PbSi3CGe3 (P3m1)

This crystal was built from SnSi3CGe3 (P3m1; itself made from SiGe by substitution) by replacing Sn by Pb.

The geometry is from r2SCAN (VASP, 520 eV cutoff) under symmetry constraints. Values from the machine-learned potential PET-OMAD-S follow a separate relaxation.

Computing times, on virtual CPUs of a shared Intel Xeon server
Method | k-points | One run
r2SCAN (VASP) | 12×12×3 | not given
r2SCAN (GPAW) | 12×12×3 | 2.7 min on 6 CPUs
rSCAN (GPAW) | 12×12×3 | 8.4 min on 2 CPUs
SCAN+rVV10 (VASP) | 12×12×3 | not given
HSE06 (VASP) | 12×12×4 | not given
PET-OMAD-S | n/a | under 1 s on 1 CPU
One run is the wall time to compute the 8-atom cell from scratch, at fixed geometry with those k-points, plus any analysis of its bands, orbitals and charges, which differs between methods. HSE06 (VASP) takes its exact exchange from every second k-point along each axis.

The formation energy's elemental references include diamond-cubic C. The density of states is a broadened average over interpolated bands, and can be 20% or more from the value at the Fermi level itself.

The crystal is trigonal (P3m1). Its primitive cell in POSCAR format:
PbSi3CGe3
1.0
3.8577 0 0
-1.9289 3.3409 0
0 0 12.7822
C Si Ge Pb
1 3 3 1
Direct
0.6667 0.3333 0.524
0.6667 0.3333 0.1828
0 0 0.9287
0.6667 0.3333 0.6723
0 0 0.2464
0.6667 0.3333 0.9937
0 0 0.7411
0 0 0.461

Formation energy (eV/atom): r2SCAN gives 0.306, PET-OMAD-S gives 0.317
Volume per atom (Å³): r2SCAN gives 20.59, PET-OMAD-S gives 20.46
Bulk modulus (GPa): PET-OMAD-S gives 76
Density of states at E_F (states/eV per atom): r2SCAN gives 0.07

It has no band gap in r2SCAN. It has none in HSE06 either.

At 0 K, PET-OMAD-S finds no imaginary vibration in a supercell of 32 atoms. In r2SCAN it is unstable against its elements.